Relaxed structures: CeHgO3

One point defect at a time was put into CeHgO3: Hg vacancy; Ce-on-Hg antisite; Ce interstitial. The perfect cell has 30 atoms. Its lattice was held, and the atoms relaxed.

CeHgO3 (R32), relaxed in LDA (VASP):
{"group": "R32", "cell": {"a": 5.688, "c": 16.08}, "sites": [["Ce", "6c", 0, 0, 0.1034], ["Hg", "6c", 0, 0, 0.3913], ["O", "9d", 0, 0.7225, 0], ["O", "9e", 0, 0.3165, 0.5]]}

A neutral Hg vacancy in CeHgO3 (R32), 30-atom cell, spin-polarized, relaxed in LDA (VASP):
29
Lattice="-2.8441 4.9261 0 2.8441 4.9261 0 0 0 -16.0797" pbc="T T T"
O 1.258 4.953 -16.074
O -2.028 6.286 -16.074
O 0.769 8.465 -16.074
Hg 0 3.284 -15.206
Ce 0 0 -14.414
O -0.843 1.739 -13.399
O 1.759 3.327 -13.399
O -0.916 4.786 -13.399
Ce 0 6.568 -12.39
Hg 0 3.284 -11.707
O 0.552 5.161 -10.763
O -1.495 6.794 -10.763
O 0.943 7.75 -10.763
Ce 0 6.568 -9.076
O -0.951 5.013 -7.868
O 1.823 6.522 -7.868
O -0.871 8.17 -7.868
Ce 0 3.284 -7.014
Hg 0 0 -6.507
O 0.726 1.858 -5.3
O -1.598 3.368 -5.3
O 0.872 4.626 -5.3
Hg 0 6.568 -4.691
Ce 0 3.284 -3.667
O -0.89 5.002 -2.646
O 1.801 6.581 -2.646
O -0.911 8.121 -2.646
Ce 0 0 -1.673
Hg 0 6.568 -1.029
